Relaxed structures: In3Te4

A uniaxial stress strained In3Te4 along [0001]. Positive strain is tensile. The atoms and the rest of the lattice relaxed, so that the only stress is the imposed one.

In3Te4 (R-3m), relaxed in HSE06+D3(BJ):
{"group": "R-3m", "cell": {"a": 4.226, "c": 39.403}, "sites": [["In", "3a", 0, 0, 0], ["In", "6c", 0, 0, 0.4274], ["Te", "6c", 0, 0, 0.1308], ["Te", "6c", 0, 0, 0.2897]]}

In3Te4 (R-3m), -3% uniaxial strain along [0001], relaxed in r2SCAN+D3(BJ):
{"group": "R-3m", "cell": {"a": 4.296, "c": 40.008}, "sites": [["In", "3a", 0, 0, 0], ["In", "6c", 0, 0, 0.4269], ["Te", "6c", 0, 0, 0.1295], ["Te", "6c", 0, 0, 0.2902]]}

In3Te4 (R-3m), -3% uniaxial strain along [0001], relaxed in rVV10:
{"group": "R-3m", "cell": {"a": 4.415, "c": 39.781}, "sites": [["In", "3a", 0, 0, 0], ["In", "6c", 0, 0, 0.4288], ["Te", "6c", 0, 0, 0.1326], ["Te", "6c", 0, 0, 0.289]]}

In3Te4 (R-3m), -3% uniaxial strain along [0001], relaxed in HSE06+D3(BJ):
{"group": "R-3m", "cell": {"a": 4.26, "c": 38.236}, "sites": [["In", "3a", 0, 0, 0], ["In", "6c", 0, 0, 0.4283], ["Te", "6c", 0, 0, 0.1321], ["Te", "6c", 0, 0, 0.2893]]}

In3Te4 (R-3m), -1.5% uniaxial strain along [0001], relaxed in r2SCAN+D3(BJ):
{"group": "R-3m", "cell": {"a": 4.282, "c": 40.627}, "sites": [["In", "3a", 0, 0, 0], ["In", "6c", 0, 0, 0.4263], ["Te", "6c", 0, 0, 0.1286], ["Te", "6c", 0, 0, 0.2905]]}

In3Te4 (R-3m), -1.5% uniaxial strain along [0001], relaxed in rVV10:
{"group": "R-3m", "cell": {"a": 4.395, "c": 40.396}, "sites": [["In", "3a", 0, 0, 0], ["In", "6c", 0, 0, 0.4284], ["Te", "6c", 0, 0, 0.1319], ["Te", "6c", 0, 0, 0.2893]]}

In3Te4 (R-3m), -1.5% uniaxial strain along [0001], relaxed in HSE06+D3(BJ):
{"group": "R-3m", "cell": {"a": 4.242, "c": 38.828}, "sites": [["In", "3a", 0, 0, 0], ["In", "6c", 0, 0, 0.4278], ["Te", "6c", 0, 0, 0.1314], ["Te", "6c", 0, 0, 0.2895]]}

In3Te4 (R-3m), +1.5% uniaxial strain along [0001], relaxed in r2SCAN+D3(BJ):
{"group": "R-3m", "cell": {"a": 4.261, "c": 41.865}, "sites": [["In", "3a", 0, 0, 0], ["In", "6c", 0, 0, 0.4248], ["Te", "6c", 0, 0, 0.1265], ["Te", "6c", 0, 0, 0.2912]]}

In3Te4 (R-3m), +1.5% uniaxial strain along [0001], relaxed in rVV10:
{"group": "R-3m", "cell": {"a": 4.365, "c": 41.626}, "sites": [["In", "3a", 0, 0, 0], ["In", "6c", 0, 0, 0.4274], ["Te", "6c", 0, 0, 0.1302], ["Te", "6c", 0, 0, 0.29]]}

In3Te4 (R-3m), +1.5% uniaxial strain along [0001], relaxed in HSE06+D3(BJ):
{"group": "R-3m", "cell": {"a": 4.213, "c": 40.01}, "sites": [["In", "3a", 0, 0, 0], ["In", "6c", 0, 0, 0.4268], ["Te", "6c", 0, 0, 0.1299], ["Te", "6c", 0, 0, 0.29]]}

In3Te4 (R-3m), +3% uniaxial strain along [0001], relaxed in r2SCAN+D3(BJ):
{"group": "R-3m", "cell": {"a": 4.255, "c": 42.483}, "sites": [["In", "3a", 0, 0, 0], ["In", "6c", 0, 0, 0.424], ["Te", "6c", 0, 0, 0.1253], ["Te", "6c", 0, 0, 0.2917]]}

In3Te4 (R-3m), +3% uniaxial strain along [0001], relaxed in rVV10:
{"group": "R-3m", "cell": {"a": 4.352, "c": 42.241}, "sites": [["In", "3a", 0, 0, 0], ["In", "6c", 0, 0, 0.4268], ["Te", "6c", 0, 0, 0.1292], ["Te", "6c", 0, 0, 0.2903]]}

In3Te4 (R-3m), +3% uniaxial strain along [0001], relaxed in HSE06+D3(BJ):
{"group": "R-3m", "cell": {"a": 4.201, "c": 40.602}, "sites": [["In", "3a", 0, 0, 0], ["In", "6c", 0, 0, 0.4262], ["Te", "6c", 0, 0, 0.129], ["Te", "6c", 0, 0, 0.2903]]}

In3Te4 (R-3m), +3% uniaxial strain along [0001], other dimensions held, relaxed in r2SCAN+D3(BJ):
{"group": "R-3m", "cell": {"a": 4.27, "c": 42.483}, "sites": [["In", "3a", 0, 0, 0], ["In", "6c", 0, 0, 0.4238], ["Te", "6c", 0, 0, 0.125], ["Te", "6c", 0, 0, 0.2918]]}

In3Te4 (R-3m), +3% uniaxial strain along [0001], other dimensions held, relaxed in rVV10:
{"group": "R-3m", "cell": {"a": 4.379, "c": 42.241}, "sites": [["In", "3a", 0, 0, 0], ["In", "6c", 0, 0, 0.4267], ["Te", "6c", 0, 0, 0.1289], ["Te", "6c", 0, 0, 0.2905]]}

In3Te4 (R-3m), +3% uniaxial strain along [0001], other dimensions held, relaxed in HSE06+D3(BJ):
{"group": "R-3m", "cell": {"a": 4.226, "c": 40.602}, "sites": [["In", "3a", 0, 0, 0], ["In", "6c", 0, 0, 0.4261], ["Te", "6c", 0, 0, 0.1286], ["Te", "6c", 0, 0, 0.2905]]}
